Trigonal Zr3Ta2C5 from first principles

The starting structure is that of ZrC (Fm-3m), with 2/5 of the Zr replaced by Ta in one ordered arrangement.

We optimised the atoms and lattice with plane-wave PBE, keeping the symmetry. For comparison we relaxed it with the machine-learned potential PET-OMAD-S.

Computing times, on virtual CPUs of a shared Intel Xeon (Granite Rapids) server
Method | k-points | Work | Runs | Total CPU time
PBE | 9×2×1 or 11×11×2 | 4 cells of 10 to 40 atoms, relaxed, some with phonons and elastic constants | 62 | 84 min
r2SCAN | 9×2×1 or 11×11×2 | 4 cells of 10 to 40 atoms, fixed geometry | 8 | 14 min
PET-OMAD-S | n/a | 4 cells of 10 to 40 atoms, relaxed, some with phonons and elastic constants | 88 | 0.4 min
This crystal was computed as one of a series. A total includes any relaxation, mostly from another method's geometry, and further runs for band edges, spin states, other properties or references, whose cells and meshes can differ.

The formation energy's elemental references include diamond-cubic C. The density of states is a broadened average over interpolated bands, and can be 20% or more from the value at the Fermi level itself.

The crystal is trigonal (R-3m). Its primitive cell in fractional coordinates:
a, b, c = 3.254, 3.254, 13.467 Å; α, β, γ = 96.94°, 96.94°, 60°
C 0.7984 0.7984 0.3953
C 0.2016 0.2016 0.6047
C 0.5973 0.5973 0.792
C 0 0 0
C 0.4027 0.4027 0.208
Zr 0.7008 0.7008 0.1023
Zr 0.5 0.5 0.5
Zr 0.2992 0.2992 0.8977
Ta 0.1005 0.1005 0.3016
Ta 0.8995 0.8995 0.6984

Property | Method and value
Formation energy (eV/atom) | PBE gives −0.858, PET-OMAD-S gives −0.902
Volume per atom (Å³) | PBE gives 12.23, PET-OMAD-S gives 11.90
Bulk modulus (GPa) | PBE gives 262, PET-OMAD-S gives 248
Density of states at E_F (states/eV per atom) | PBE gives 0.29
Shear modulus (GPa) | PBE gives 191, PET-OMAD-S gives 162
Debye temperature from elasticity (K) | PBE gives 642, PET-OMAD-S gives 590
Highest phonon at Γ (cm⁻¹) | PBE gives 655, PET-OMAD-S gives 670

It has no band gap in PBE, and the states at the Fermi level are mainly C p, Ta d and Zr d.

At 0 K, PBE finds no imaginary vibration at the zone centre.